Relaxed structures: Ni4AgCuSn2

In Ni4AgCuSn2, every Sn atom was replaced by In, Sb or Bi. Each began in the structure of Ni4AgCuSn2, and the atoms and the lattice relaxed within its symmetry.

Ni4AgCuBi2 (Pm), held on the lattice of Ni4AgCuSn2, relaxed in PBEsol:
{"group": "Pm", "cell": {"a": 5.328, "b": 4.302, "c": 5.373, "beta": 118.43}, "sites": [["Ag", "1a", 0.1524, 0, 0.8571], ["Bi", "1a", 0.6766, 0, 0.3359], ["Bi", "1b", 0.349, 0.5, 0.6581], ["Cu", "1b", 0.2995, 0.5, 0.1486], ["Ni", "1a", 0.1648, 0, 0.3341], ["Ni", "1a", 0.6741, 0, 0.8444], ["Ni", "1b", 0.8396, 0.5, 0.6698], ["Ni", "1b", 0.844, 0.5, 0.152]]}
